Trigonal RbSbCrO4 from first principles

The starting structure is that of KNiAsO4 (R-3), with Ni replaced by Cr, As replaced by Sb, and K replaced by Rb.

Method
VASP relaxed the atoms and the lattice in PBE+U, with PBE PAW potentials (O, Cr_pv, Rb_sv, Sb), a 520 eV cutoff, Gaussian smearing of 0.05 eV, U = 3.7 eV on Cr d and 5×5×5 k-points along the computed cell's own vectors. r2SCAN was run once at that geometry, with no U, from the same starting spins. Its potential for Cr has the 3p shell in the core. The spins are collinear and spin–orbit coupling is left out, so no moment has an orbital part. An atom's moment is the part within a sphere round it, so the atoms' moments needn't add up to the cell's. In a test, such moments on V to Ni lay typically 0.2 to 0.4 μB from measured ordered moments. In a test, a search of spin orders like the one below ended with antiparallel spins for three in four known antiferromagnets, and with parallel ones for seven in eight ferromagnets.

Computing times, on virtual CPUs of a shared Intel Xeon server
Method | k-points | Work | Runs | Total CPU time
PBE+U (VASP) | 5×5×5 | 1 cell of 14 atoms, relaxed | 5 | 3.5 h
r2SCAN (VASP) | 5×5×5 | 1 cell of 14 atoms, fixed geometry | 1 | 30 min
A total includes any relaxation, mostly from another method's geometry, and further runs for band edges, spin states, other properties or references, whose cells and meshes can differ.

The PBE+U formation energy is against the pure elements, each relaxed by the same method but with no U on Cr. It includes the fitted corrections of Wang et al. (2021) that the Materials Project uses: −0.687 eV for each O and −1.999 eV for each Cr. In a test on known compounds, such values lay typically 0.05 eV per atom from measured enthalpies, and over 0.18 in one case of ten. It doesn't show whether the crystal is stable against other compounds.

Results
Net spin moment of the 14-atom cell: PBE+U gives 6.00 μB, r2SCAN gives 6.00 μB
Formation energy: PBE+U gives −1.977 eV/atom
Volume: PBE+U gives 17.75 Å³ per atom

In PBE+U the state given has parallel spins, and a gap at the computed k-points. Its spins started with sizes of 4 μB on Cr. The crystal was first relaxed from a start with parallel spins, and two other patterns of signs were then tried at that geometry. The first state is the one given. The nearest other had antiparallel spins that cancel, and lay within 1 meV per atom of Cr of it, above or below. So small a difference leaves the true order open. The relaxation kept the symmetry of the atoms and their starting spins. Any distortions of under 0.02 Å were then averaged out.

Structure
The crystal is trigonal (R-3). Its 14-atom cell in JSON:
{"lattice_angstrom": [[-5.4104, 0.0, 0.0], [2.7052, -4.6855, 0.0], [2.7052, 1.5618, 9.8018]], "species": ["O", "O", "O", "O", "O", "O", "O", "O", "Cr", "Cr", "Rb", "Rb", "Sb", "Sb"], "fractional": [[0.7731, 0.8865, 0.6596], [0.2269, 0.1135, 0.3404], [0.6987, 0.6639, 0.1163], [0.4524, 0.0348, 0.1163], [0.9186, 0.5824, 0.8837], [0.3013, 0.3361, 0.8837], [0.0814, 0.4176, 0.1163], [0.5476, 0.9652, 0.8837], [0.3314, 0.6657, 0.9971], [0.6686, 0.3343, 0.0029], [0.4186, 0.2093, 0.6279], [0.5814, 0.7907, 0.3721], [0.0986, 0.0493, 0.1478], [0.9014, 0.9507, 0.8522]]}

Spin moments in μB, in the same order of atoms:
PBE+U: 0.00 0.00 −0.02 −0.02 −0.02 −0.02 −0.02 −0.02 2.94 2.94 0.00 0.00 0.01 0.01
r2SCAN: 0.00 0.00 0.00 0.00 0.00 0.00 0.00 0.00 2.87 2.87 0.00 0.00 0.02 0.02